Crystal record: Mg2SbI (R3m)

This crystal was modelled from Mg2AsBr (R3m; itself made from CdTe by substitution) by replacing Br by I, then replacing As by Sb.

The geometry is from PBE+D3(BJ) (VASP, 370 eV cutoff) under symmetry constraints. Single-point runs followed with the hybrid HSE06@PBE (GPAW) and LDA+SOC (GPAW). Values from the machine-learned potential SevenNet-l3i5+D3(BJ) follow a separate relaxation.

Computing times, on virtual CPUs of a shared server
Method | k-points | One run
PBE+D3(BJ) (VASP) | 7×7×7 | not given
LDA+SOC (GPAW) | 7×7×7 | 6.8 min on 2 CPUs
r2SCAN+D3(BJ) (GPAW) | 7×7×7 | 4.3 min on 8 CPUs
HSE06@PBE (GPAW) | 4×4×4 | 4 min on 2 CPUs
SevenNet-l3i5+D3(BJ) | n/a | under 1 s on 1 CPU
One run is the wall time to compute the 4-atom cell from scratch, at fixed geometry with those k-points, plus any analysis of its bands, orbitals and charges, which differs between methods.

The formation energy's elemental references include the I2 molecule.

Trigonal, R3m (No. 160, hexagonal axes), with a = 4.708 Å, c = 21.838 Å
Mg 3a (0, 0, 0.9851), 3a (0, 0, 0.5258)
Sb 3a (0, 0, 0.8629)
I 3a (0, 0, 0.3763)

Property | Method and value
Band gap (eV) | PBE+D3(BJ) gives 0.34, HSE06@PBE gives 0.99, LDA+SOC gives 0.00
Formation energy (eV/atom) | PBE+D3(BJ) gives −0.487, SevenNet-l3i5+D3(BJ) gives −0.595
Volume per atom (Å³) | PBE+D3(BJ) gives 34.93, SevenNet-l3i5+D3(BJ) gives 33.25
Bulk modulus (GPa) | PBE+D3(BJ) gives 23, SevenNet-l3i5+D3(BJ) gives 29
Harmonic-mean electron mass (m_e) | PBE+D3(BJ) gives 0.175
Harmonic-mean hole mass (m_e) | PBE+D3(BJ) gives 0.29
Shear modulus (GPa) | PBE+D3(BJ) gives 9, SevenNet-l3i5+D3(BJ) gives 8

In PBE+D3(BJ) the gap is direct; the valence edge is mainly Sb p. Local-orbital vdW-DF2 in the program SIESTA disagrees on the volume per atom, giving 40.18 Å³.

At 0 K, PBE+D3(BJ) finds no imaginary vibration at the zone centre, though local-orbital vdW-DF2 in the program SIESTA finds almost no stiffness against one strain.